Relaxed structures: Pt3Sn

In Pt3Sn, a fraction x of the Pt atoms was replaced by Pd. Every composition used one cell of 8 atoms with 6 of these sites, and the atoms and the lattice relaxed.

PdPt5Sn2 (I4/mmm), relaxed in PBEsol (our DFT code):
{"group": "I4/mmm", "cell": {"a": 5.651, "c": 8.015}, "sites": [["Pd", "2b", 0, 0, 0.5], ["Pt", "2a", 0, 0, 0], ["Pt", "8f", 0.25, 0.25, 0.25], ["Sn", "4c", 0, 0.5, 0]]}

PdPt5Sn2 (I4/mmm), relaxed in optB88-vdW (VASP):
{"group": "I4/mmm", "cell": {"a": 5.74, "c": 8.133}, "sites": [["Pd", "2b", 0, 0, 0.5], ["Pt", "2a", 0, 0, 0], ["Pt", "8f", 0.25, 0.25, 0.25], ["Sn", "4c", 0, 0.5, 0]]}

Pd2PtSn (P4/mmm), relaxed in vdW-DF3-opt2 (Quantum ESPRESSO):
{"group": "P4/mmm", "cell": {"a": 4.004, "c": 4.037}, "sites": [["Pd", "2e", 0, 0.5, 0.5], ["Pt", "1c", 0.5, 0.5, 0], ["Sn", "1a", 0, 0, 0]]}

Pd2PtSn (P4/mmm), relaxed in optB88-vdW (VASP):
{"group": "P4/mmm", "cell": {"a": 4.031, "c": 4.073}, "sites": [["Pd", "2e", 0, 0.5, 0.5], ["Pt", "1c", 0.5, 0.5, 0], ["Sn", "1a", 0, 0, 0]]}

Pd2PtSn (P4/mmm), relaxed in HSE12s (our DFT code):
{"group": "P4/mmm", "cell": {"a": 3.975, "c": 4.035}, "sites": [["Pd", "2e", 0, 0.5, 0.5], ["Pt", "1c", 0.5, 0.5, 0], ["Sn", "1a", 0, 0, 0]]}

Pd2PtSn (P4/mmm), relaxed in HSE06 (our DFT code):
{"group": "P4/mmm", "cell": {"a": 3.983, "c": 4.036}, "sites": [["Pd", "2e", 0, 0.5, 0.5], ["Pt", "1c", 0.5, 0.5, 0], ["Sn", "1a", 0, 0, 0]]}

Pd5PtSn2 (I4/mmm), relaxed in PBEsol (our DFT code):
{"group": "I4/mmm", "cell": {"a": 5.62, "c": 7.976}, "sites": [["Pd", "2a", 0, 0, 0], ["Pd", "8f", 0.25, 0.25, 0.25], ["Pt", "2b", 0, 0, 0.5], ["Sn", "4c", 0, 0.5, 0]]}

Pd5PtSn2 (I4/mmm), relaxed in optB88-vdW (VASP):
{"group": "I4/mmm", "cell": {"a": 5.704, "c": 8.111}, "sites": [["Pd", "2a", 0, 0, 0], ["Pd", "8f", 0.25, 0.25, 0.25], ["Pt", "2b", 0, 0, 0.5], ["Sn", "4c", 0, 0.5, 0]]}

Pd3Sn (Pm-3m), relaxed in optB88-vdW (VASP):
{"group": "Pm-3m", "cell": {"a": 4.036}, "sites": [["Pd", "3c", 0, 0.5, 0.5], ["Sn", "1a", 0, 0, 0]]}
